Computed properties of AuAgIn (I4mm)

This crystal was modelled from PdAgIn (I4mm; itself made from Ag by substitution) by replacing Pd by Au.

How was it computed?
The geometry is from PBEsol (VASP, 450 eV cutoff) under symmetry constraints. Values from the machine-learned potential PET-MAD-S 1.6 follow a separate relaxation.

Computing times, on virtual CPUs of a shared server
Method | k-points | One run
PBEsol (VASP) | 12×12×12 | 39 s on 1 CPU
SCAN (VASP) | 12×12×12 | 2.7 min on 1 CPU
PET-MAD-S 1.6 | n/a | under 1 s on 1 CPU
One run is the wall time to compute the 3-atom cell from scratch, at fixed geometry with those k-points, plus any analysis of its bands, orbitals and charges, which differs between methods.

PBEsol: This metal's shear constants change too much with the k-mesh or smearing to give. The plasma energy is the unscreened one, from the bands' slopes on the Fermi surface, which was sampled on a fine grid of its own, and not on the k-mesh. It is not the plasmon's energy, which is shifted by transitions between bands. Among metals that have been measured, Drude fits to optical data mostly come within 10% of such values for simple and noble metals. They are up to about 40% lower for transition metals and their compounds, and lower still for strongly correlated ones. The mean over directions is a root mean square. Spin-orbit coupling can matter with Au: in tests on metals with 5d elements, it lowered the plasma energy by 5% typically and 17% at most. The product ρλ of resistivity and mean free path follows from the Fermi surface alone, which was sampled on a fine grid of its own, and not on the k-mesh. It assumes one mean free path λ for all electrons, and gives neither ρ nor λ by itself. The smaller it is, the less resistivity a thin film's or wire's surfaces add. As a guide to real films it is rough: among metals that have been measured, fits to resistivity against thickness match it for some, and are larger for most, at times tenfold. The mean over directions is a harmonic one. Spin-orbit coupling can matter with Au: in tests on W and Pt, it raised ρλ by 10 to 25%.

What does the calculation predict?
Property | Method and value
Formation energy (eV/atom) | PBEsol gives −0.121, PET-MAD-S 1.6 gives −0.128
Volume per atom (Å³) | PBEsol gives 18.59, PET-MAD-S 1.6 gives 19.24
Drude plasma energy (mean over directions), in eV | PBEsol gives 7.99
Resistivity times mean free path, ρλ (mean over directions), in 10⁻¹⁶ Ω m² | PBEsol gives 10.2

It has no band gap in PBEsol.

What is known of its stability?
At 0 K, PBEsol finds no imaginary vibration at the zone centre, though PET-MAD-S 1.6 finds a vibration that is very soft or unstable.

Where are the atoms?
The crystal is tetragonal, I4mm (No. 107), with a = 3.580 Å, c = 8.704 Å. Its sites are Au 2a (0, 0, 0.999); Ag 2a (0, 0, 0.336); In 2a (0, 0, 0.666).